Relaxed structures: NiCu4

Films of NiCu4 with (10-11) faces were cut to different thicknesses. Each has the bulk's composition, and bare surfaces. Indices refer to the conventional cell of the ordered crystal (R-3m). On the cubic axes of the simpler crystal in which Ni and Cu aren't told apart, (10-11) is of the type {733}. The in-plane lattice was held at the bulk's, and all atoms relaxed.

The (10-11) surface of NiCu4 (R-3m), 4.3 Å film, relaxed in PBEsol (VASP):
10
Lattice="10.3598 0 0 -0.3016 2.4816 0 0 0 16.8825" pbc="T T F"
Cu 3.126 0.38 6.718
Cu 9.223 1.121 7.011
Ni 4.876 1.852 7.45
Cu 0.969 0.118 7.768
Cu 7.027 0.854 8.034
Cu 2.729 1.591 8.849
Cu 8.787 2.327 9.114
Ni 4.88 0.593 9.433
Cu 0.534 1.324 9.871
Cu 6.63 2.065 10.164

The (10-11) surface of NiCu4 (R-3m), 6.5 Å film, relaxed in PBEsol (VASP):
15
Lattice="10.3598 0 0 -0.3016 2.4816 0 0 0 19.0421" pbc="T T F"
Cu 3.128 0.38 6.655
Cu 9.196 1.118 6.982
Ni 4.871 1.851 7.481
Cu 0.949 0.115 7.763
Cu 7.006 0.851 8.082
Cu 2.742 1.592 8.759
Cu 8.833 2.333 9.066
Ni 4.878 0.593 9.521
Cu 0.622 1.335 9.976
Cu 6.713 2.075 10.283
Cu 2.751 0.334 10.96
Cu 8.807 1.07 11.279
Ni 4.584 1.816 11.561
Cu 0.561 0.068 12.061
Cu 6.628 0.806 12.387

The (10-11) surface of NiCu4 (R-3m), 8.6 Å film, relaxed in PBEsol (VASP):
20
Lattice="10.3598 0 0 -0.3016 2.4816 0 0 0 21.2017" pbc="T T F"
Cu 3.14 0.382 6.635
Cu 9.182 1.116 6.977
Ni 4.87 1.851 7.504
Cu 0.945 0.115 7.735
Cu 6.999 0.851 8.105
Cu 2.736 1.592 8.725
Cu 8.825 2.332 9.06
Ni 4.871 0.592 9.552
Cu 0.615 1.334 9.965
Cu 6.691 2.072 10.31
Cu 2.764 0.336 10.892
Cu 8.84 1.074 11.237
Ni 4.584 1.816 11.65
Cu 0.63 0.077 12.142
Cu 6.719 0.817 12.476
Cu 2.456 1.558 13.096
Cu 8.51 2.293 13.466
Ni 4.585 0.557 13.698
Cu 0.273 1.292 14.224
Cu 6.315 2.027 14.567
